Relaxed structures: ZrS3

A uniaxial stress strained ZrS3 along [100]. Positive strain is tensile. The atoms and the rest of the lattice relaxed, so that the only stress is the imposed one.

ZrS3 (P21/m), +0.75% uniaxial strain along [100], relaxed in r2SCAN+D3(BJ) (VASP):
{"group": "P2_1/m", "cell": {"a": 5.173, "b": 3.63, "c": 8.972, "beta": 97.3}, "sites": [["S", "2e", 0.0243, 0.75, 0.8287], ["S", "2e", 0.2625, 0.25, 0.5552], ["S", "2e", 0.373, 0.25, 0.1676], ["Zr", "2e", 0.2162, 0.75, 0.3456]]}

ZrS3 (P21/m), +0.75% uniaxial strain along [100], relaxed in rev-vdW-DF2 (Quantum ESPRESSO):
{"group": "P2_1/m", "cell": {"a": 5.171, "b": 3.623, "c": 8.99, "beta": 97.14}, "sites": [["S", "2e", 0.0265, 0.75, 0.8284], ["S", "2e", 0.2624, 0.25, 0.5558], ["S", "2e", 0.3778, 0.25, 0.1676], ["Zr", "2e", 0.2167, 0.75, 0.3455]]}

ZrS3 (P21/m), +0.75% uniaxial strain along [100], relaxed in r2SCAN+rVV10 (VASP):
{"group": "P2_1/m", "cell": {"a": 5.185, "b": 3.635, "c": 8.995, "beta": 97.41}, "sites": [["S", "2e", 0.025, 0.75, 0.8285], ["S", "2e", 0.2626, 0.25, 0.5552], ["S", "2e", 0.3722, 0.25, 0.1681], ["Zr", "2e", 0.2157, 0.75, 0.3458]]}

ZrS3 (P21/m), +0.75% uniaxial strain along [100], relaxed in HSE06+D3(BJ) (VASP):
{"group": "P2_1/m", "cell": {"a": 5.083, "b": 3.585, "c": 8.763, "beta": 97.1}, "sites": [["S", "2e", 0.0265, 0.75, 0.8324], ["S", "2e", 0.2624, 0.25, 0.5567], ["S", "2e", 0.3749, 0.25, 0.1619], ["Zr", "2e", 0.2168, 0.75, 0.343]]}

ZrS3 (P21/m), +1.5% uniaxial strain along [100], relaxed in r2SCAN+D3(BJ) (VASP):
{"group": "P2_1/m", "cell": {"a": 5.211, "b": 3.626, "c": 8.96, "beta": 97.33}, "sites": [["S", "2e", 0.0223, 0.75, 0.8285], ["S", "2e", 0.2626, 0.25, 0.5559], ["S", "2e", 0.372, 0.25, 0.1677], ["Zr", "2e", 0.2165, 0.75, 0.3462]]}

ZrS3 (P21/m), +1.5% uniaxial strain along [100], relaxed in rev-vdW-DF2 (Quantum ESPRESSO):
{"group": "P2_1/m", "cell": {"a": 5.21, "b": 3.62, "c": 8.978, "beta": 97.19}, "sites": [["S", "2e", 0.0247, 0.75, 0.8282], ["S", "2e", 0.2625, 0.25, 0.5565], ["S", "2e", 0.3766, 0.25, 0.1678], ["Zr", "2e", 0.217, 0.75, 0.3461]]}

ZrS3 (P21/m), +1.5% uniaxial strain along [100], relaxed in HSE06+D3(BJ) (VASP):
{"group": "P2_1/m", "cell": {"a": 5.121, "b": 3.582, "c": 8.75, "beta": 97.12}, "sites": [["S", "2e", 0.0245, 0.75, 0.8322], ["S", "2e", 0.2626, 0.25, 0.5575], ["S", "2e", 0.374, 0.25, 0.162], ["Zr", "2e", 0.2172, 0.75, 0.3437]]}

ZrS3 (P21/m), +2.25% uniaxial strain along [100], relaxed in r2SCAN+D3(BJ) (VASP):
{"group": "P2_1/m", "cell": {"a": 5.25, "b": 3.623, "c": 8.947, "beta": 97.37}, "sites": [["S", "2e", 0.0206, 0.75, 0.8283], ["S", "2e", 0.2627, 0.25, 0.5566], ["S", "2e", 0.3709, 0.25, 0.1679], ["Zr", "2e", 0.2168, 0.75, 0.3467]]}

ZrS3 (P21/m), +2.25% uniaxial strain along [100], relaxed in rev-vdW-DF2 (Quantum ESPRESSO):
{"group": "P2_1/m", "cell": {"a": 5.248, "b": 3.617, "c": 8.965, "beta": 97.23}, "sites": [["S", "2e", 0.0229, 0.75, 0.828], ["S", "2e", 0.2627, 0.25, 0.5573], ["S", "2e", 0.3754, 0.25, 0.168], ["Zr", "2e", 0.2173, 0.75, 0.3466]]}

ZrS3 (P21/m), +2.25% uniaxial strain along [100], relaxed in HSE06+D3(BJ) (VASP):
{"group": "P2_1/m", "cell": {"a": 5.158, "b": 3.579, "c": 8.738, "beta": 97.15}, "sites": [["S", "2e", 0.0226, 0.75, 0.832], ["S", "2e", 0.2627, 0.25, 0.5583], ["S", "2e", 0.3729, 0.25, 0.1622], ["Zr", "2e", 0.2175, 0.75, 0.3442]]}

ZrS3 (P21/m), +2.25% uniaxial strain along [100], other dimensions held, relaxed in r2SCAN+D3(BJ) (VASP):
{"group": "P2_1/m", "cell": {"a": 5.25, "b": 3.633, "c": 8.986, "beta": 97.43}, "sites": [["S", "2e", 0.0208, 0.75, 0.8272], ["S", "2e", 0.2627, 0.25, 0.556], ["S", "2e", 0.3708, 0.25, 0.1695], ["Zr", "2e", 0.2166, 0.75, 0.3472]]}

ZrS3 (P21/m), +2.25% uniaxial strain along [100], other dimensions held, relaxed in rev-vdW-DF2 (Quantum ESPRESSO):
{"group": "P2_1/m", "cell": {"a": 5.249, "b": 3.627, "c": 9.006, "beta": 97.27}, "sites": [["S", "2e", 0.023, 0.75, 0.8269], ["S", "2e", 0.2626, 0.25, 0.5567], ["S", "2e", 0.3755, 0.25, 0.1697], ["Zr", "2e", 0.217, 0.75, 0.3472]]}

ZrS3 (P21/m), +2.25% uniaxial strain along [100], other dimensions held, relaxed in HSE06+D3(BJ) (VASP):
{"group": "P2_1/m", "cell": {"a": 5.159, "b": 3.588, "c": 8.778, "beta": 97.23}, "sites": [["S", "2e", 0.023, 0.75, 0.831], ["S", "2e", 0.2627, 0.25, 0.5577], ["S", "2e", 0.3728, 0.25, 0.1638], ["Zr", "2e", 0.2172, 0.75, 0.3447]]}
